Relaxed structures: Ga4PAs2Sb

In Ga4PAs2Sb, every Ga atom was replaced by Al or In. Each began in the structure of Ga4PAs2Sb, and the atoms and the lattice relaxed within its symmetry.

Ga4PAs2Sb (P3m1), relaxed in PBEsol (our DFT code):
{"group": "P3m1", "cell": {"a": 4.03, "c": 13.309}, "sites": [["As", "1a", 0, 0, 0.9296], ["As", "1c", "2/3", "1/3", 0.6838], ["Ga", "1a", 0, 0, 0.2681], ["Ga", "1a", 0, 0, 0.7443], ["Ga", "1c", "2/3", "1/3", 0.4985], ["Ga", "1c", "2/3", "1/3", 0.9901], ["P", "1a", 0, 0, 0.4451], ["Sb", "1c", "2/3", "1/3", 0.1885]]}

Ga4PAs2Sb (P3m1), relaxed in r2SCAN (our DFT code):
{"group": "P3m1", "cell": {"a": 4.038, "c": 13.351}, "sites": [["As", "1a", 0, 0, 0.9297], ["As", "1c", "2/3", "1/3", 0.6838], ["Ga", "1a", 0, 0, 0.2674], ["Ga", "1a", 0, 0, 0.7448], ["Ga", "1c", "2/3", "1/3", 0.4988], ["Ga", "1c", "2/3", "1/3", 0.9905], ["P", "1a", 0, 0, 0.4443], ["Sb", "1c", "2/3", "1/3", 0.1887]]}

Ga4PAs2Sb (P3m1), relaxed in optB88-vdW (SIESTA):
{"group": "P3m1", "cell": {"a": 4.122, "c": 13.609}, "sites": [["As", "1a", 0, 0, 0.9296], ["As", "1c", "2/3", "1/3", 0.6838], ["Ga", "1a", 0, 0, 0.2676], ["Ga", "1a", 0, 0, 0.7441], ["Ga", "1c", "2/3", "1/3", 0.4987], ["Ga", "1c", "2/3", "1/3", 0.9906], ["P", "1a", 0, 0, 0.4446], ["Sb", "1c", "2/3", "1/3", 0.1889]]}

Al4PAs2Sb (P3m1), relaxed in PBEsol (our DFT code):
{"group": "P3m1", "cell": {"a": 4.047, "c": 13.345}, "sites": [["Al", "1a", 0, 0, 0.2685], ["Al", "1a", 0, 0, 0.7443], ["Al", "1c", "2/3", "1/3", 0.4988], ["Al", "1c", "2/3", "1/3", 0.989], ["As", "1a", 0, 0, 0.9292], ["As", "1c", "2/3", "1/3", 0.6839], ["P", "1a", 0, 0, 0.4466], ["Sb", "1c", "2/3", "1/3", 0.1877]]}

In4PAs2Sb (P3m1), relaxed in PBEsol (our DFT code):
{"group": "P3m1", "cell": {"a": 4.332, "c": 14.268}, "sites": [["As", "1a", 0, 0, 0.9298], ["As", "1c", "2/3", "1/3", 0.6841], ["In", "1a", 0, 0, 0.2675], ["In", "1a", 0, 0, 0.7442], ["In", "1c", "2/3", "1/3", 0.4985], ["In", "1c", "2/3", "1/3", 0.9902], ["P", "1a", 0, 0, 0.4459], ["Sb", "1c", "2/3", "1/3", 0.1878]]}

In4PAs2Sb (P3m1), relaxed in optB88-vdW (SIESTA):
{"group": "P3m1", "cell": {"a": 4.42, "c": 14.581}, "sites": [["As", "1a", 0, 0, 0.9299], ["As", "1c", "2/3", "1/3", 0.684], ["In", "1a", 0, 0, 0.2667], ["In", "1a", 0, 0, 0.7445], ["In", "1c", "2/3", "1/3", 0.4988], ["In", "1c", "2/3", "1/3", 0.9908], ["P", "1a", 0, 0, 0.4453], ["Sb", "1c", "2/3", "1/3", 0.188]]}

Al4PAs2Sb (P3m1), held on the lattice of Ga4PAs2Sb, relaxed in PBEsol (our DFT code):
{"group": "P3m1", "cell": {"a": 4.03, "c": 13.309}, "sites": [["Al", "1a", 0, 0, 0.2687], ["Al", "1a", 0, 0, 0.7443], ["Al", "1c", "2/3", "1/3", 0.4989], ["Al", "1c", "2/3", "1/3", 0.989], ["As", "1a", 0, 0, 0.9291], ["As", "1c", "2/3", "1/3", 0.6839], ["P", "1a", 0, 0, 0.4467], ["Sb", "1c", "2/3", "1/3", 0.1874]]}

Al4PAs2Sb (P3m1), held on the lattice of Ga4PAs2Sb, relaxed in r2SCAN (our DFT code):
{"group": "P3m1", "cell": {"a": 4.038, "c": 13.35}, "sites": [["Al", "1a", 0, 0, 0.2684], ["Al", "1a", 0, 0, 0.7445], ["Al", "1c", "2/3", "1/3", 0.4994], ["Al", "1c", "2/3", "1/3", 0.989], ["As", "1a", 0, 0, 0.9291], ["As", "1c", "2/3", "1/3", 0.684], ["P", "1a", 0, 0, 0.4462], ["Sb", "1c", "2/3", "1/3", 0.1875]]}
